Nb2CoRh (C2/m)

Nb2CoRh was modelled from NbRh (Pmma) by replacing 50% of the Rh by Co in an ordered pattern.

r2SCAN: meta-GGA DFT (our DFT code), gave the structure
HSE06: hybrid DFT (our DFT code), at the r2SCAN geometry
PBEsol: plane-wave DFT (our DFT code), relaxed for itself
HSE12s+SOC: hybrid DFT (our DFT code), at the r2SCAN geometry

Computing times, on virtual CPUs of a shared AMD EPYC server
Method | k-points | One run
r2SCAN (our DFT code) | 9×9×9 | 2.8 min on 1 CPU
r2SCAN (GPAW) | 9×9×9 | not given
PBEsol (our DFT code) | 9×9×9 | 1.9 min on 1 CPU
mBEEF (VASP) | 9×9×9 | not given
r2SCAN+rVV10 (our DFT code) | 9×9×9 | 1.7 min on 1 CPU
HSE06 (our DFT code) | 7×7×7 | 58 s on 8 CPUs
HSE12s+SOC (our DFT code) | 7×7×7 | 16 min on 16 CPUs
PBEsol+DMFT (w2dynamics) | 8×8×8 | not given
One run is the wall time to compute the 8-atom cell from scratch, at fixed geometry with those k-points, plus any analysis of its bands, orbitals and charges, which differs between methods. DMFT's k-points and times are for primitive cells, which can have fewer atoms, and one run covers its bands and all the iterations of its loop.

A machine-learned potential finds that this structure, once disturbed, distorts and gains at least 35 meV per atom. The properties listed below are for a state with no moment on Co. HSE06 tends to make a metal's bands too wide and its moments too large, so a GGA is often nearer to measurement. HSE12s+SOC tends to make a metal's bands too wide and its moments too large, so a GGA is often nearer to measurement. HSE12s is a refit of the screened hybrid HSE06, with more exact exchange of half the range. The density of states is a broadened average over interpolated bands, and can be 20% or more from the value at the Fermi level itself. A review of the runs doubts the density of states from HSE12s+SOC (our DFT code), as the run may have ended in a false, metastable or unconverged electronic or spin state.

The crystal is monoclinic (C2/m). Its primitive cell in POSCAR format:
Nb2CoRh
1.0
-4.5057 2.7604 -0.0146
4.5057 2.7604 0.0146
-0.0157 -2.7604 -4.7918
Nb Rh Co
4 2 2
Direct
0.5221 0.2679 0.7925
0.0246 0.7704 0.7925
0.4754 0.7296 0.2075
0.9779 0.2321 0.2075
0.5264 0.2863 0.3127
0.9736 0.2137 0.6873
0.0326 0.7791 0.3117
0.4674 0.7209 0.6883

At 0 K, PBEsol finds it unstable, with imaginary vibration at the zone centre (down to 57i cm⁻¹).

Method | Formation energy (eV/atom) | Volume per atom (Å³) | Density of states within 0.4 eV of E_F (states/eV per atom)
r2SCAN | −0.160 | 14.90 | 0.97
HSE06 | n/a | n/a | 0.71
PBEsol | −0.219 | 14.60 | 1.06
HSE12s+SOC | n/a | n/a | 0.74

It has no band gap in r2SCAN, and the states at the Fermi level are mainly Nb d and Co d. It has none in HSE06 or HSE12s+SOC either. Dynamical mean-field theory (PBEsol+DMFT in w2dynamics; U = 7.3 eV and J = 0.88 eV on Co d; U = 3 eV and J = 0.48 eV on Nb d; U = 4.5 eV and J = 0.67 eV on Rh d) describes the paramagnet at 600 K. Such results depend on U and J. The paramagnet is a Fermi liquid. It has a mass enhancement of 1.3 and no large unscreened d moment.